Relaxed structures: AgTe2Se

A uniaxial stress strained AgTe2Se along [001]. Positive strain is tensile. The atoms and the rest of the lattice relaxed, so that the only stress is the imposed one.

AgTe2Se (I4/mmm), relaxed in LDA (Quantum ESPRESSO):
{"group": "I4/mmm", "cell": {"a": 5.702, "c": 5.983}, "sites": [["Ag", "2a", 0, 0, 0], ["Se", "2b", 0, 0, 0.5], ["Te", "4c", 0, 0.5, 0]]}

AgTe2Se (I4/mmm), relaxed in SCAN (GPAW):
{"group": "I4/mmm", "cell": {"a": 5.763, "c": 6.092}, "sites": [["Ag", "2a", 0, 0, 0], ["Se", "2b", 0, 0, 0.5], ["Te", "4c", 0, 0.5, 0]]}

AgTe2Se (I4/mmm), relaxed in WC (SIESTA):
{"group": "I4/mmm", "cell": {"a": 5.827, "c": 6.029}, "sites": [["Ag", "2a", 0, 0, 0], ["Se", "2b", 0, 0, 0.5], ["Te", "4c", 0, 0.5, 0]]}

AgTe2Se (I4/mmm), -1.5% uniaxial strain along [001], relaxed in r2SCAN (VASP):
{"group": "I4/mmm", "cell": {"a": 5.836, "c": 6.045}, "sites": [["Ag", "2a", 0, 0, 0], ["Se", "2b", 0, 0, 0.5], ["Te", "4c", 0, 0.5, 0]]}

AgTe2Se (I4/mmm), -1.5% uniaxial strain along [001], relaxed in PBEsol (VASP):
{"group": "I4/mmm", "cell": {"a": 5.765, "c": 5.945}, "sites": [["Ag", "2a", 0, 0, 0], ["Se", "2b", 0, 0, 0.5], ["Te", "4c", 0, 0.5, 0]]}

AgTe2Se (I4/mmm), -1.5% uniaxial strain along [001], relaxed in WC (SIESTA):
{"group": "I4/mmm", "cell": {"a": 5.849, "c": 5.937}, "sites": [["Ag", "2a", 0, 0, 0], ["Se", "2b", 0, 0, 0.5], ["Te", "4c", 0, 0.5, 0]]}

AgTe2Se (I4/mmm), -3% uniaxial strain along [001], relaxed in r2SCAN (VASP):
{"group": "I4/mmm", "cell": {"a": 5.868, "c": 5.953}, "sites": [["Ag", "2a", 0, 0, 0], ["Se", "2b", 0, 0, 0.5], ["Te", "4c", 0, 0.5, 0]]}

AgTe2Se (I4/mmm), -3% uniaxial strain along [001], relaxed in PBEsol (VASP):
{"group": "I4/mmm", "cell": {"a": 5.799, "c": 5.854}, "sites": [["Ag", "2a", 0, 0, 0], ["Se", "2b", 0, 0, 0.5], ["Te", "4c", 0, 0.5, 0]]}

AgTe2Se (I4/mmm), -3% uniaxial strain along [001], relaxed in WC (SIESTA):
{"group": "I4/mmm", "cell": {"a": 5.87, "c": 5.847}, "sites": [["Ag", "2a", 0, 0, 0], ["Se", "2b", 0, 0, 0.5], ["Te", "4c", 0, 0.5, 0]]}

AgTe2Se (I4/mmm), -4.5% uniaxial strain along [001], relaxed in r2SCAN (VASP):
{"group": "I4/mmm", "cell": {"a": 5.899, "c": 5.861}, "sites": [["Ag", "2a", 0, 0, 0], ["Se", "2b", 0, 0, 0.5], ["Te", "4c", 0, 0.5, 0]]}

AgTe2Se (I4/mmm), -4.5% uniaxial strain along [001], relaxed in PBEsol (VASP):
{"group": "I4/mmm", "cell": {"a": 5.825, "c": 5.764}, "sites": [["Ag", "2a", 0, 0, 0], ["Se", "2b", 0, 0, 0.5], ["Te", "4c", 0, 0.5, 0]]}

AgTe2Se (I4/mmm), -4.5% uniaxial strain along [001], relaxed in LDA (Quantum ESPRESSO):
{"group": "I4/mmm", "cell": {"a": 5.774, "c": 5.714}, "sites": [["Ag", "2a", 0, 0, 0], ["Se", "2b", 0, 0, 0.5], ["Te", "4c", 0, 0.5, 0]]}

AgTe2Se (I4/mmm), -4.5% uniaxial strain along [001], relaxed in SCAN (GPAW):
{"group": "I4/mmm", "cell": {"a": 5.852, "c": 5.82}, "sites": [["Ag", "2a", 0, 0, 0], ["Se", "2b", 0, 0, 0.5], ["Te", "4c", 0, 0.5, 0]]}

AgTe2Se (I4/mmm), -4.5% uniaxial strain along [001], relaxed in WC (SIESTA):
{"group": "I4/mmm", "cell": {"a": 5.889, "c": 5.756}, "sites": [["Ag", "2a", 0, 0, 0], ["Se", "2b", 0, 0, 0.5], ["Te", "4c", 0, 0.5, 0]]}

AgTe2Se (I4/mmm), -4.5% uniaxial strain along [001], other dimensions held, relaxed in r2SCAN (VASP):
{"group": "I4/mmm", "cell": {"a": 5.809, "c": 5.861}, "sites": [["Ag", "2a", 0, 0, 0], ["Se", "2b", 0, 0, 0.5], ["Te", "4c", 0, 0.5, 0]]}

AgTe2Se (I4/mmm), -4.5% uniaxial strain along [001], other dimensions held, relaxed in PBEsol (VASP):
{"group": "I4/mmm", "cell": {"a": 5.741, "c": 5.764}, "sites": [["Ag", "2a", 0, 0, 0], ["Se", "2b", 0, 0, 0.5], ["Te", "4c", 0, 0.5, 0]]}

AgTe2Se (I4/mmm), -4.5% uniaxial strain along [001], other dimensions held, relaxed in WC (SIESTA):
{"group": "I4/mmm", "cell": {"a": 5.827, "c": 5.756}, "sites": [["Ag", "2a", 0, 0, 0], ["Se", "2b", 0, 0, 0.5], ["Te", "4c", 0, 0.5, 0]]}
